Relaxed structures: KCl

In KCl, every Cl atom was replaced by F, Br or I. Each began in the structure of KCl, and the atoms and the lattice relaxed within its symmetry.

KBr (Fm-3m), held on the lattice of KCl, relaxed in PBEsol (VASP):
{"group": "Fm-3m", "cell": {"a": 6.249}, "sites": [["Br", "4b", 0, 0, 0.5], ["K", "4a", 0, 0, 0]]}
